Relaxed structures: ZrTiPb2

In ZrTiPb2, every Ti atom was replaced by Al, Sc or Hf. Each began in the structure of ZrTiPb2, and the atoms and the lattice relaxed within its symmetry.

ZrScPb2 (Pmma), held on the lattice of ZrTiPb2, relaxed in LDA (VASP):
{"group": "Pmma", "cell": {"a": 8.283, "b": 4.115, "c": 5.037}, "sites": [["Pb", "2b", 0, 0.5, 0], ["Pb", "2c", 0, 0, 0.5], ["Sc", "2f", 0.25, 0.5, 0.5002], ["Zr", "2e", 0.25, 0, 0.0002]]}
